Relaxed structures: NbWO5

Biaxial strain was applied to NbWO5 in the (001) plane. Positive strain is tensile. Indices refer to the conventional cell of the ordered crystal (Amm2). The atoms and the rest of the lattice relaxed, so that the only stress is the imposed one.

NbWO5 (Amm2), -2.4% biaxial strain in the (001) plane, relaxed in PBEsol (Quantum ESPRESSO):
{"group": "Amm2", "cell": {"a": 3.734, "b": 3.716, "c": 13.205}, "sites": [["Nb", "2a", 0, 0, 0.1416], ["O", "2a", 0, 0, 0.3149], ["O", "2a", 0, 0, 0.6933], ["O", "2a", 0, 0, 0.996], ["O", "2b", 0.5, 0, 0.1446], ["O", "2b", 0.5, 0, 0.8544], ["W", "2a", 0, 0, 0.8552]]}

NbWO5 (Amm2), -1.2% biaxial strain in the (001) plane, relaxed in PBEsol (Quantum ESPRESSO):
{"group": "Amm2", "cell": {"a": 3.78, "b": 3.761, "c": 13.073}, "sites": [["Nb", "2a", 0, 0, 0.1424], ["O", "2a", 0, 0, 0.318], ["O", "2a", 0, 0, 0.6915], ["O", "2a", 0, 0, 0.996], ["O", "2b", 0.5, 0, 0.1457], ["O", "2b", 0.5, 0, 0.8527], ["W", "2a", 0, 0, 0.8537]]}

NbWO5 (Amm2), +1.2% biaxial strain in the (001) plane, relaxed in PBEsol (Quantum ESPRESSO):
{"group": "Amm2", "cell": {"a": 3.872, "b": 3.853, "c": 12.822}, "sites": [["Nb", "2a", 0, 0, 0.1444], ["O", "2a", 0, 0, 0.3228], ["O", "2a", 0, 0, 0.6878], ["O", "2a", 0, 0, 0.9963], ["O", "2b", 0.5, 0, 0.148], ["O", "2b", 0.5, 0, 0.8498], ["W", "2a", 0, 0, 0.8508]]}

NbWO5 (Amm2), +2.4% biaxial strain in the (001) plane, relaxed in PBEsol (Quantum ESPRESSO):
{"group": "Amm2", "cell": {"a": 3.917, "b": 3.898, "c": 12.7}, "sites": [["Nb", "2a", 0, 0, 0.1459], ["O", "2a", 0, 0, 0.3244], ["O", "2a", 0, 0, 0.6858], ["O", "2a", 0, 0, 0.9964], ["O", "2b", 0.5, 0, 0.1493], ["O", "2b", 0.5, 0, 0.8485], ["W", "2a", 0, 0, 0.8497]]}

NbWO5 (Amm2), +2.4% biaxial strain in the (001) plane, other dimensions held, relaxed in PBEsol (Quantum ESPRESSO):
{"group": "Amm2", "cell": {"a": 3.917, "b": 3.898, "c": 12.937}, "sites": [["Nb", "2a", 0, 0, 0.1443], ["O", "2a", 0, 0, 0.3228], ["O", "2a", 0, 0, 0.6885], ["O", "2a", 0, 0, 0.9961], ["O", "2b", 0.5, 0, 0.1474], ["O", "2b", 0.5, 0, 0.8499], ["W", "2a", 0, 0, 0.8509]]}
